Relaxed structures: HgZn7S4Te4

One point defect at a time was put into HgZn7S4Te4: S vacancy (site 4 of 4); Zn vacancy (site 4 of 7); Cu interstitial. The perfect cell has 48 atoms. Its lattice was held, and the atoms relaxed.

HgZn7S4Te4 (P3m1), relaxed in r2SCAN:
{"group": "P3m1", "cell": {"a": 4.1, "c": 27.141}, "sites": [["Hg", "1a", 0, 0, 0.8827], ["S", "1a", 0, 0, 0.4642], ["S", "1a", 0, 0, 0.9754], ["S", "1b", "1/3", "2/3", 0.3538], ["S", "1c", "2/3", "1/3", 0.7092], ["Te", "1b", "1/3", "2/3", 0.0962], ["Te", "1b", "1/3", "2/3", 0.5852], ["Te", "1b", "1/3", "2/3", 0.8302], ["Te", "1c", "2/3", "1/3", 0.2304], ["Zn", "1a", 0, 0, 0.3781], ["Zn", "1b", "1/3", "2/3", 0.2683], ["Zn", "1b", "1/3", "2/3", 0.4879], ["Zn", "1b", "1/3", "2/3", 0.7326], ["Zn", "1b", "1/3", "2/3", 0.9988], ["Zn", "1c", "2/3", "1/3", 0.1338], ["Zn", "1c", "2/3", "1/3", 0.6233]]}

HgZn7S4Te4 (P3m1), relaxed in PBEsol:
{"group": "P3m1", "cell": {"a": 4.067, "c": 26.952}, "sites": [["Hg", "1a", 0, 0, 0.8829], ["S", "1a", 0, 0, 0.4644], ["S", "1a", 0, 0, 0.9752], ["S", "1b", "1/3", "2/3", 0.354], ["S", "1c", "2/3", "1/3", 0.7095], ["Te", "1b", "1/3", "2/3", 0.0959], ["Te", "1b", "1/3", "2/3", 0.5852], ["Te", "1b", "1/3", "2/3", 0.8301], ["Te", "1c", "2/3", "1/3", 0.2302], ["Zn", "1a", 0, 0, 0.378], ["Zn", "1b", "1/3", "2/3", 0.2684], ["Zn", "1b", "1/3", "2/3", 0.4878], ["Zn", "1b", "1/3", "2/3", 0.7324], ["Zn", "1b", "1/3", "2/3", 0.9985], ["Zn", "1c", "2/3", "1/3", 0.1338], ["Zn", "1c", "2/3", "1/3", 0.6235]]}

HgZn7S4Te4 (P3m1), relaxed in r2SCAN+D3(BJ)-ATM:
{"group": "P3m1", "cell": {"a": 4.08, "c": 27.036}, "sites": [["Hg", "1a", 0, 0, 0.1171], ["S", "1a", 0, 0, 0.0245], ["S", "1a", 0, 0, 0.5357], ["S", "1b", "1/3", "2/3", 0.6461], ["S", "1c", "2/3", "1/3", 0.2908], ["Te", "1b", "1/3", "2/3", 0.17], ["Te", "1b", "1/3", "2/3", 0.4149], ["Te", "1b", "1/3", "2/3", 0.9039], ["Te", "1c", "2/3", "1/3", 0.7697], ["Zn", "1a", 0, 0, 0.622], ["Zn", "1b", "1/3", "2/3", 0.0013], ["Zn", "1b", "1/3", "2/3", 0.2675], ["Zn", "1b", "1/3", "2/3", 0.5121], ["Zn", "1b", "1/3", "2/3", 0.7316], ["Zn", "1c", "2/3", "1/3", 0.3767], ["Zn", "1c", "2/3", "1/3", 0.8661]]}

A neutral S vacancy (site 4 of 4) in HgZn7S4Te4 (P3m1), 48-atom cell, relaxed in r2SCAN:
{"group": "P31m", "cell": {"a": 7.102, "c": 27.141}, "sites": [["Hg", "3c", 0, 0.6606, 0.1217], ["S", "2b", "1/3", "2/3", 0.2946], ["S", "3c", 0, 0.3327, 0.6448], ["S", "3c", 0, 0.6632, 0.5325], ["S", "3c", 0, 0.666, 0.0284], ["Te", "1a", 0, 0, 0.7697], ["Te", "2b", "1/3", "2/3", 0.7697], ["Te", "3c", 0, 0.3089, 0.4092], ["Te", "3c", 0, 0.327, 0.1754], ["Te", "3c", 0, 0.3332, 0.9056], ["Zn", "1a", 0, 0, 0.344], ["Zn", "1a", 0, 0, 0.8668], ["Zn", "2b", "1/3", "2/3", 0.3819], ["Zn", "2b", "1/3", "2/3", 0.8668], ["Zn", "3c", 0, 0.3263, 0.5073], ["Zn", "3c", 0, 0.3332, 0.7306], ["Zn", "3c", 0, 0.3334, 0.0035], ["Zn", "3c", 0, 0.3479, 0.2728], ["Zn", "3c", 0, 0.6653, 0.619]]}

A neutral S vacancy (site 4 of 4) in HgZn7S4Te4 (P3m1), 48-atom cell, relaxed in PBEsol:
{"group": "P31m", "cell": {"a": 7.045, "c": 26.952}, "sites": [["Hg", "3c", 0, 0.6776, 0.1221], ["S", "2b", "1/3", "2/3", 0.2939], ["S", "3c", 0, 0.3324, 0.644], ["S", "3c", 0, 0.6624, 0.5315], ["S", "3c", 0, 0.6663, 0.0292], ["Te", "1a", 0, 0, 0.7698], ["Te", "2b", "1/3", "2/3", 0.7695], ["Te", "3c", 0, 0.3059, 0.408], ["Te", "3c", 0, 0.3335, 0.9061], ["Te", "3c", 0, 0.3371, 0.1767], ["Zn", "1a", 0, 0, 0.3419], ["Zn", "1a", 0, 0, 0.8671], ["Zn", "2b", "1/3", "2/3", 0.3806], ["Zn", "2b", "1/3", "2/3", 0.8669], ["Zn", "3c", 0, 0.3253, 0.5066], ["Zn", "3c", 0, 0.3328, 0.2754], ["Zn", "3c", 0, 0.3329, 0.0045], ["Zn", "3c", 0, 0.3329, 0.7302], ["Zn", "3c", 0, 0.6651, 0.6186]]}

A neutral S vacancy (site 4 of 4) in HgZn7S4Te4 (P3m1), 48-atom cell, relaxed in r2SCAN+D3(BJ)-ATM:
{"group": "P31m", "cell": {"a": 7.067, "c": 27.036}, "sites": [["Hg", "3c", 0, 0.6706, 0.122], ["S", "2b", "1/3", "2/3", 0.2941], ["S", "3c", 0, 0.3325, 0.6444], ["S", "3c", 0, 0.6628, 0.5321], ["S", "3c", 0, 0.6661, 0.0286], ["Te", "1a", 0, 0, 0.7698], ["Te", "2b", "1/3", "2/3", 0.7696], ["Te", "3c", 0, 0.3082, 0.4088], ["Te", "3c", 0, 0.3326, 0.1762], ["Te", "3c", 0, 0.3334, 0.9058], ["Zn", "1a", 0, 0, 0.3434], ["Zn", "1a", 0, 0, 0.8669], ["Zn", "2b", "1/3", "2/3", 0.381], ["Zn", "2b", "1/3", "2/3", 0.8668], ["Zn", "3c", 0, 0.3259, 0.5069], ["Zn", "3c", 0, 0.3331, 0.7304], ["Zn", "3c", 0, 0.3331, 0.0039], ["Zn", "3c", 0, 0.3376, 0.2741], ["Zn", "3c", 0, 0.6652, 0.6188]]}

A neutral Zn vacancy (site 4 of 7) in HgZn7S4Te4 (P3m1), 48-atom cell, spin-polarized, relaxed in r2SCAN:
{"group": "P31m", "cell": {"a": 7.102, "c": 27.141}, "sites": [["Hg", "3c", 0, 0.3376, 0.1115], ["S", "1a", 0, 0, 0.6453], ["S", "2b", "1/3", "2/3", 0.6461], ["S", "3c", 0, 0.3338, 0.5357], ["S", "3c", 0, 0.3588, 0.0233], ["S", "3c", 0, 0.6679, 0.2911], ["Te", "1a", 0, 0, 0.1676], ["Te", "1a", 0, 0, 0.4153], ["Te", "1a", 0, 0, 0.9129], ["Te", "2b", "1/3", "2/3", 0.1707], ["Te", "2b", "1/3", "2/3", 0.4148], ["Te", "2b", "1/3", "2/3", 0.9034], ["Te", "3c", 0, 0.6681, 0.7699], ["Zn", "1a", 0, 0, 0.2664], ["Zn", "1a", 0, 0, 0.5126], ["Zn", "1a", 0, 0, 0.7308], ["Zn", "2b", "1/3", "2/3", 0.0048], ["Zn", "2b", "1/3", "2/3", 0.2681], ["Zn", "2b", "1/3", "2/3", 0.5122], ["Zn", "2b", "1/3", "2/3", 0.732], ["Zn", "3c", 0, 0.334, 0.622], ["Zn", "3c", 0, 0.6676, 0.3771], ["Zn", "3c", 0, 0.6822, 0.8672]]}

A neutral Zn vacancy (site 4 of 7) in HgZn7S4Te4 (P3m1), 48-atom cell, spin-polarized, relaxed in PBEsol:
{"group": "P31m", "cell": {"a": 7.045, "c": 26.952}, "sites": [["Hg", "3c", 0, 0.3383, 0.1112], ["S", "1a", 0, 0, 0.6453], ["S", "2b", "1/3", "2/3", 0.6464], ["S", "3c", 0, 0.3338, 0.5356], ["S", "3c", 0, 0.3546, 0.0226], ["S", "3c", 0, 0.6678, 0.2905], ["Te", "1a", 0, 0, 0.167], ["Te", "1a", 0, 0, 0.4152], ["Te", "1a", 0, 0, 0.9157], ["Te", "2b", "1/3", "2/3", 0.17], ["Te", "2b", "1/3", "2/3", 0.4147], ["Te", "2b", "1/3", "2/3", 0.9039], ["Te", "3c", 0, 0.6688, 0.7708], ["Zn", "1a", 0, 0, 0.2657], ["Zn", "1a", 0, 0, 0.5126], ["Zn", "1a", 0, 0, 0.7308], ["Zn", "2b", "1/3", "2/3", 0.0048], ["Zn", "2b", "1/3", "2/3", 0.2677], ["Zn", "2b", "1/3", "2/3", 0.5122], ["Zn", "2b", "1/3", "2/3", 0.7324], ["Zn", "3c", 0, 0.3342, 0.6222], ["Zn", "3c", 0, 0.6676, 0.3765], ["Zn", "3c", 0, 0.6848, 0.8679]]}

A neutral Zn vacancy (site 4 of 7) in HgZn7S4Te4 (P3m1), 48-atom cell, spin-polarized, relaxed in r2SCAN+D3(BJ)-ATM:
{"group": "P31m", "cell": {"a": 7.067, "c": 27.036}, "sites": [["Hg", "3c", 0, 0.3368, 0.111], ["S", "1a", 0, 0, 0.6453], ["S", "2b", "1/3", "2/3", 0.6463], ["S", "3c", 0, 0.3338, 0.5357], ["S", "3c", 0, 0.3558, 0.0227], ["S", "3c", 0, 0.6678, 0.291], ["Te", "1a", 0, 0, 0.1678], ["Te", "1a", 0, 0, 0.4154], ["Te", "1a", 0, 0, 0.9143], ["Te", "2b", "1/3", "2/3", 0.1705], ["Te", "2b", "1/3", "2/3", 0.4149], ["Te", "2b", "1/3", "2/3", 0.9034], ["Te", "3c", 0, 0.6685, 0.7703], ["Zn", "1a", 0, 0, 0.2665], ["Zn", "1a", 0, 0, 0.5128], ["Zn", "1a", 0, 0, 0.7308], ["Zn", "2b", "1/3", "2/3", 0.0044], ["Zn", "2b", "1/3", "2/3", 0.268], ["Zn", "2b", "1/3", "2/3", 0.5123], ["Zn", "2b", "1/3", "2/3", 0.7322], ["Zn", "3c", 0, 0.3341, 0.6222], ["Zn", "3c", 0, 0.6675, 0.3769], ["Zn", "3c", 0, 0.6838, 0.8674]]}

A neutral Cu interstitial in HgZn7S4Te4 (P3m1), 48-atom cell, relaxed in r2SCAN:
49
Lattice="6.1502 3.5508 0 0 -7.1017 0 0 0 -27.141" pbc="T T T"
Zn 0.016 -4.8 -27.079
Zn 2.147 -1.192 -27.037
Te 4.153 2.33 -24.487
Te 0.077 -4.74 -24.447
Te 2.145 -1.198 -24.415
Zn 0.061 -2.37 -23.465
Zn 4.192 -2.41 -23.461
Zn 2.121 1.174 -23.432
Te 0.065 -2.383 -20.844
Te 4.172 -2.391 -20.841
Te 2.118 1.169 -20.821
Zn 0.063 -4.748 -19.83
Zn 2.119 -1.206 -19.838
Zn 4.173 2.351 -19.823
S 0.064 -4.749 -17.508
S 2.116 -1.2 -17.514
S 4.167 2.352 -17.504
Zn 2.115 -3.564 -16.881
Zn 0.066 -0.016 -16.879
Zn 4.164 -0.016 -16.882
S 2.113 -3.562 -14.544
S 0.062 -0.015 -14.54
S 4.162 -0.014 -14.545
Zn 0.063 -4.748 -13.937
Zn 2.113 -1.196 -13.93
Zn 4.159 2.351 -13.929
Te 0.058 -4.738 -11.304
Te 2.116 -1.192 -11.293
Te 4.143 2.346 -11.292
Zn 0.059 -2.368 -10.296
Zn 4.173 -2.387 -10.295
Zn 2.084 1.171 -10.265
S 4.188 -2.396 -7.969
S 0.064 -2.342 -7.97
S 2.056 1.167 -7.936
Zn 2.149 -1.231 -7.385
Zn 0.036 -4.671 -7.29
Zn 4.119 2.339 -7.313
Te 2.399 -1.271 -4.709
Te 3.909 2.087 -4.686
Hg 6.124 -3.557 -4.616
Te 5.946 -0.844 -4.616
Hg 2.031 -3.493 -3.085
Cu 4.007 -0.026 -3.052
Hg 1.624 0.833 -2.284
S 4.223 -0.084 -0.755
S 2.132 -3.518 -0.552
S 0.015 -0.093 -0.397
Zn 4.16 2.244 -0.007

A neutral Cu interstitial in HgZn7S4Te4 (P3m1), 48-atom cell, relaxed in PBEsol:
49
Lattice="6.1012 3.5225 0 0 -7.0451 0 0 0 -26.9518" pbc="T T T"
Zn 0.043 -4.737 -26.905
Zn 2.14 -1.168 -26.861
Te 0.082 -4.688 -24.287
Te 2.133 -1.178 -24.254
Te 4.123 2.324 -24.332
Zn 4.165 -2.381 -23.301
Zn 0.063 -2.338 -23.304
Zn 2.109 1.177 -23.271
Te 0.066 -2.359 -20.705
Te 4.142 -2.368 -20.703
Te 2.104 1.164 -20.681
Zn 0.065 -4.706 -19.688
Zn 2.104 -1.194 -19.697
Zn 4.142 2.336 -19.68
S 0.066 -4.71 -17.381
S 2.101 -1.19 -17.388
S 4.135 2.334 -17.377
Zn 2.1 -3.535 -16.765
Zn 0.068 -0.015 -16.764
Zn 4.133 -0.016 -16.766
S 2.099 -3.535 -14.437
S 0.063 -0.016 -14.434
S 4.131 -0.015 -14.438
Zn 0.065 -4.711 -13.841
Zn 2.099 -1.187 -13.835
Zn 4.128 2.332 -13.832
Te 0.059 -4.703 -11.225
Te 2.103 -1.184 -11.216
Te 4.111 2.323 -11.212
Zn 0.063 -2.351 -10.216
Zn 4.141 -2.372 -10.215
Zn 2.067 1.158 -10.184
S 4.158 -2.379 -7.903
S 0.075 -2.326 -7.904
S 2.048 1.16 -7.869
Zn 2.134 -1.212 -7.323
Zn 4.108 2.323 -7.269
Zn 0.041 -4.646 -7.24
Te 2.392 -1.268 -4.654
Te 3.863 2.013 -4.66
Te 5.854 -0.839 -4.584
Hg 6.058 3.497 -4.602
Hg 2.002 -3.518 -3.095
Cu 3.959 -0.034 -2.989
Hg 1.56 0.812 -2.272
S 4.186 -0.07 -0.744
S 2.115 -3.479 -0.569
S 0.016 -0.08 -0.37
Zn 4.105 2.24 -0.025

A neutral Cu interstitial in HgZn7S4Te4 (P3m1), 48-atom cell, relaxed in r2SCAN+D3(BJ)-ATM:
49
Lattice="6.1205 3.5337 0 0 -7.0674 0 0 0 -27.0362" pbc="T T T"
Zn 0.014 -4.796 -26.983
Zn 2.128 -1.187 -26.938
Te 0.076 -4.724 -24.361
Te 4.129 2.312 -24.398
Te 2.132 -1.195 -24.325
Zn 0.058 -2.364 -23.377
Zn 4.17 -2.404 -23.374
Zn 2.108 1.164 -23.338
Te 0.063 -2.374 -20.768
Te 4.151 -2.382 -20.765
Te 2.106 1.162 -20.741
Zn 0.06 -4.727 -19.751
Zn 2.107 -1.204 -19.76
Zn 4.152 2.338 -19.745
S 0.063 -4.726 -17.437
S 2.104 -1.195 -17.444
S 4.146 2.34 -17.433
Zn 2.104 -3.547 -16.818
Zn 0.066 -0.016 -16.815
Zn 4.142 -0.016 -16.818
S 2.102 -3.544 -14.486
S 0.061 -0.015 -14.482
S 4.141 -0.013 -14.487
Zn 0.063 -4.724 -13.884
Zn 2.103 -1.189 -13.876
Zn 4.138 2.341 -13.877
Te 0.059 -4.713 -11.262
Te 4.122 2.336 -11.25
Te 2.107 -1.184 -11.249
Zn 0.058 -2.354 -10.253
Zn 4.154 -2.375 -10.251
Zn 2.074 1.168 -10.219
S 4.173 -2.383 -7.933
S 0.063 -2.328 -7.935
S 2.048 1.164 -7.899
Zn 2.138 -1.225 -7.362
Zn 0.04 -4.647 -7.258
Zn 4.102 2.331 -7.279
Te 2.4 -1.254 -4.701
Te 3.888 2.086 -4.658
Hg 6.099 -3.53 -4.606
Te 5.932 -0.82 -4.596
Hg 2.033 -3.444 -3.055
Cu 4.003 -0.02 -3.035
Hg 1.616 0.838 -2.283
S 4.2 -0.098 -0.749
S 2.117 -3.508 -0.54
S 0.004 -0.111 -0.414
Zn 4.132 2.217 -0.012
